Relaxed structures: Ru2ZnGe

In Ru2ZnGe, a fraction x of the Ru atoms was replaced by Fe. Every composition used one cell of 8 atoms with 4 of these sites, and the atoms and the lattice relaxed.

Ru2ZnGe (P4/mmm), relaxed in PBE (VASP):
{"group": "P4/mmm", "cell": {"a": 3.02, "c": 6.084}, "sites": [["Ge", "1b", 0, 0, 0.5], ["Ru", "2h", 0.5, 0.5, 0.2629], ["Zn", "1a", 0, 0, 0]]}

Fe2ZnGe (P4/mmm), spin-polarized, relaxed in PBE (VASP):
{"group": "P4/mmm", "cell": {"a": 2.903, "c": 5.769}, "sites": [["Fe", "2h", 0.5, 0.5, 0.2684], ["Ge", "1b", 0, 0, 0.5], ["Zn", "1a", 0, 0, 0]]}
